Relaxed structures: Ag6Al

Films of Ag6Al were cut with (001) or (101) faces. Each has the bulk's composition, and bare surfaces. Indices refer to the conventional cell of the ordered crystal (I4/mmm). On the cubic axes of the simpler crystal in which Al and Ag aren't told apart, (001) is of the type {100} and (101) is of the type {771}. The in-plane lattice was held at the bulk's, and all atoms relaxed.

Ag6Al (I4/mmm), relaxed in PBEsol:
{"group": "I4/mmm", "cell": {"a": 2.917, "c": 27.026}, "sites": [["Ag", "4e", 0, 0, 0.141], ["Ag", "4e", 0, 0, 0.2864], ["Ag", "4e", 0, 0, 0.4337], ["Al", "2a", 0, 0, 0]]}

The (001) surface of Ag6Al (I4/mmm), 13.5 Å film, relaxed in r2SCAN:
7
Lattice="2.9417 0 0 0 2.9417 0 0 0 24.5483" pbc="T T F"
Ag 0 0 6.464
Ag 1.471 1.471 8.423
Ag 0 0 10.477
Al 1.471 1.471 12.274
Ag 0 0 14.072
Ag 1.471 1.471 16.126
Ag 0 0 18.084

The (001) surface of Ag6Al (I4/mmm), 13.5 Å film, relaxed in PBEsol:
7
Lattice="2.9175 0 0 0 2.9175 0 0 0 24.5483" pbc="T T F"
Ag 0 0 6.538
Ag 1.459 1.459 8.466
Ag 0 0 10.49
Al 1.459 1.459 12.274
Ag 0 0 14.058
Ag 1.459 1.459 16.082
Ag 0 0 18.01

The (101) surface of Ag6Al (I4/mmm), 8.7 Å film, relaxed in r2SCAN:
21
Lattice="2.9417 0 0 -1.4709 13.7897 0 0 0 21.3171" pbc="T T F"
Ag 1.471 1.61 6.663
Ag 1.471 5.51 7.003
Ag 1.471 9.571 7.375
Al 1.471 13.486 7.685
Ag 0 3.456 8.222
Ag 0 7.423 8.483
Ag 0 11.556 8.792
Ag 1.471 1.333 9.585
Ag 1.471 5.327 9.877
Ag 1.471 9.294 10.165
Al 1.471 13.154 10.659
Ag 0 3.225 11.152
Ag 0 7.192 11.441
Ag 0 11.186 11.732
Ag 1.471 0.963 12.525
Ag 1.471 5.097 12.834
Ag 1.471 9.063 13.095
Al 1.471 12.823 13.633
Ag 0 2.948 13.942
Ag 0 7.009 14.314
Ag 0 10.909 14.654

The (101) surface of Ag6Al (I4/mmm), 8.7 Å film, relaxed in PBEsol:
21
Lattice="2.9175 0 0 -1.4588 13.5912 0 0 0 21.3171" pbc="T T F"
Ag 1.459 1.618 6.67
Ag 1.459 5.45 7.06
Ag 1.459 9.439 7.422
Al 1.459 13.291 7.651
Ag 0 3.409 8.248
Ag 0 7.326 8.539
Ag 0 11.403 8.821
Ag 1.459 1.301 9.564
Ag 1.459 5.242 9.888
Ag 1.459 9.187 10.183
Al 1.459 12.965 10.659
Ag 0 3.152 11.134
Ag 0 7.097 11.429
Ag 0 11.038 11.753
Ag 1.459 0.936 12.496
Ag 1.459 5.013 12.778
Ag 1.459 8.93 13.069
Al 1.459 12.639 13.666
Ag 0 2.9 13.895
Ag 0 6.888 14.257
Ag 0 10.721 14.648
